Hf3Se4Te2 (C2/m)

The starting structure is that of HfSe2 (P-3m1), with 1/3 of the Se replaced by Te in one ordered arrangement.

How was it computed?
The geometry is from HSE06+D3 (VASP, 450 eV cutoff) under symmetry constraints. Single-point runs followed with r2SCAN (our DFT code) and TM (VASP). Values from r2SCAN+D3(BJ) (our DFT code) follow a separate relaxation.

Computing times, on virtual CPUs of a shared Intel Xeon server
Method | k-points | One run
HSE06+D3 (VASP) | 3×3×2 | not given
r2SCAN+D3(BJ) (our DFT code) | 8×8×4 | 2.7 min on 2 CPUs
r2SCAN (our DFT code) | 8×8×4 | 1.9 min on 2 CPUs
TM (VASP) | 8×8×4 | not given
One run is the wall time to compute the 9-atom cell from scratch, at fixed geometry with those k-points, plus any analysis of its bands, orbitals and charges, which differs between methods. Semilocal runs correct the energies, forces and stresses of HSE06+D3 (VASP) for a coarse k-mesh, and a single run's time leaves them out.

Spin-orbit coupling is left out of the properties listed below, though the crystal holds Te. HSE06+D3 (VASP): In tests on layered crystals, this functional mostly had a layer's own lattice within 1%, but put the layers 2 to 3% too far apart. TM is Tao and Mo's meta-GGA, which comes from an expansion of the density matrix. TM typically makes a semiconductor's gap 1.0 eV too narrow. The HSE06+D3 k-mesh is coarse, which can put its gap about 0.1 eV off. The density of states is a broadened average over interpolated bands, and can be 20% or more from the value at the Fermi level itself.

Where are the atoms?
data_Hf3Se4Te2
_symmetry_space_group_name_H-M 'C2/m'
_symmetry_Int_Tables_number 12
_cell_length_a 14.838
_cell_length_b 3.821
_cell_length_c 9.172
_cell_angle_alpha 90
_cell_angle_beta 107.77
_cell_angle_gamma 90
loop_
_atom_site_label
_atom_site_fract_x
_atom_site_fract_y
_atom_site_fract_z
Se1 0.1855 0 0.1386
Se2 0.477 0 0.1887
Te1 0.1351 0 0.5415
Hf1 0 0 0
Hf2 0.6626 0 0.3252

What is known of its stability?
At 0 K, rVV10 in our DFT code finds no imaginary vibration at the zone centre.

What does the calculation predict?
Property | Method and value
Band gap (eV) | HSE06+D3 gives 0.48, r2SCAN+D3(BJ) gives 0.21, r2SCAN gives 0.19, TM gives 0.00
Formation energy (eV/atom) | r2SCAN+D3(BJ) gives −1.355
Volume per atom (Å³) | HSE06+D3 gives 27.51, r2SCAN+D3(BJ) gives 27.45
Density of states at E_F (states/eV per atom) | TM gives 0.08

In HSE06+D3 the valence edge is mainly Te p and Se p.